Relaxed structures: In2Si2O7

One point defect at a time was put into In2Si2O7: O vacancy (site 1 of 3); O vacancy (site 2 of 3); Si vacancy. The perfect cell has 33 atoms. Its lattice was held, and the atoms relaxed.

A neutral O vacancy (site 1 of 3) in In2Si2O7 (C2/m), 33-atom cell, relaxed in PBE (Quantum ESPRESSO):
32
Lattice="5.6563 0 4.6344 4.4181 -4.3718 -4.6393 4.4181 4.3718 -4.6393" pbc="T T T"
Si 9.919 -0.107 -7.317
O 8.352 -0.111 -6.877
Si 6.772 -0.049 -6.515
O 10.752 -0.171 -5.883
O 6.473 1.351 -5.71
O 6.407 -1.378 -5.605
In 7.677 -2.789 -4.572
In 4.429 -1.63 -4.601
In 7.784 2.656 -4.642
O 9.122 1.31 -3.634
O 5.801 2.961 -3.63
O 5.769 -3.068 -3.514
O 8.951 -1.397 -3.517
O 11.62 -0.067 -3.314
O 4.707 -0.01 -3.254
Si 8.722 0.016 -2.697
O 7.156 0.132 -2.301
Si 5.585 -0.002 -1.881
O 2.813 -0.012 -1.331
O 9.603 0.043 -1.325
O 5.387 -1.391 -0.995
O 8.856 -3.158 -0.915
O 5.243 1.32 -0.941
In 10.027 2.072 -0.45
In 6.752 -2.776 -0.025
In 6.477 2.575 0.249
O 8.232 1.502 0.825
O 8.02 -1.303 0.923
O 3.861 -0.115 1.41
Si 7.927 0.128 1.747
O 6.302 0.47 1.982
Si 4.893 -0.015 2.699
